LiZn2ScO4 (Aem2)

LiZn2ScO4 was modelled from LiZn2GaO4 (I-42m) by replacing Ga by Sc, then rearranging the Li and Zn atoms into a pattern of space group Aem2.

How was it computed?
Structure relaxed by HSE06 in the program VASP. Also run on that structure: G0W0@HSE06 (VASP). Relaxed separately: r2SCAN (VASP).

Computing times, on virtual CPUs of a shared Intel Xeon server
Method | k-points | One run
HSE06 (VASP) | 3×3×3 | 14 min on 16 CPUs
r2SCAN (VASP) | 5×5×4 | 3.3 min on 8 CPUs
G0W0@HSE06 (VASP) | 2×2×2 | 35 min on 16 CPUs
evGW@r2SCAN (VASP) | 2×2×2 | 23 min on 16 CPUs
G0W0+BSE (VASP) | 4×4×4 | 28 min on 16 CPUs
One run is the wall time to compute the 16-atom cell from scratch, at fixed geometry with those k-points, plus any analysis of its bands, orbitals and charges, which differs between methods. Semilocal runs correct the energies, forces and stresses of HSE06 (VASP) for a coarse k-mesh, and a single run's time leaves them out. The time of a method with +BSE in its name includes its semilocal bands and screening, but not the run whose gap it borrows.

The G0W0@HSE06 gap is rough, as its basis and k-mesh aren't fully converged. The HSE06 k-mesh is coarse, which can put its gap about 0.05 eV off.

Where are the atoms?
The crystal is orthorhombic (Aem2). Its primitive cell in fractional coordinates:
a, b, c = 5.589, 5.589, 6.559 Å; α, β, γ = 90°, 90°, 71.67°
Zn 0.9999 0.9999 0.0085
Zn 0.4999 0.4999 0.4915
Zn 0.503 0.003 0.75
Zn 0.003 0.503 0.75
O 0.1254 0.6264 0.9965
O 0.6254 0.1264 0.5035
O 0.1236 0.1236 0.249
O 0.6249 0.6249 0.7513
O 0.6264 0.1254 0.9965
O 0.1264 0.6254 0.5035
O 0.6236 0.6236 0.251
O 0.1249 0.1249 0.7487
Li 0.9965 0.4965 0.25
Li 0.4965 0.9965 0.25
Sc 0.5002 0.5002 0.0097
Sc 0.0002 0.0002 0.4903

What does the calculation predict?
Property | HSE06 | G0W0@HSE06 | r2SCAN
Band gap (eV) | 4.33 | 5.12 | 3.15
Formation energy (eV/atom) | −2.257 | n/a | −2.361
Volume per atom (Å³) | 12.15 | n/a | 12.03
Harmonic-mean electron mass (m_e) | n/a | n/a | 0.483

In HSE06 the gap is indirect. evGW@r2SCAN tends to overestimate gaps. The self-consistent evGW@r2SCAN in the program VASP gives a band gap of 5.49 eV. Excitons were added by the Bethe-Salpeter equation (G0W0+BSE, in VASP), on PBEsol bands moved rigidly to the gap of G0W0@HSE06. The equation's k-mesh and limited bands can put its refractive index 5% off, or 10% near the absorption edge. Too narrow a borrowed gap puts the excitons too low by as much, and an index too high. In G0W0+BSE, the mean refractive index at 589 nm is 1.95.

What is known of its stability?
At 0 K, the machine-learned potential MACE-MPA-0 finds no imaginary vibration at the zone centre. In HSE06 another ordering, of space group I-4, lies 14 meV/atom lower.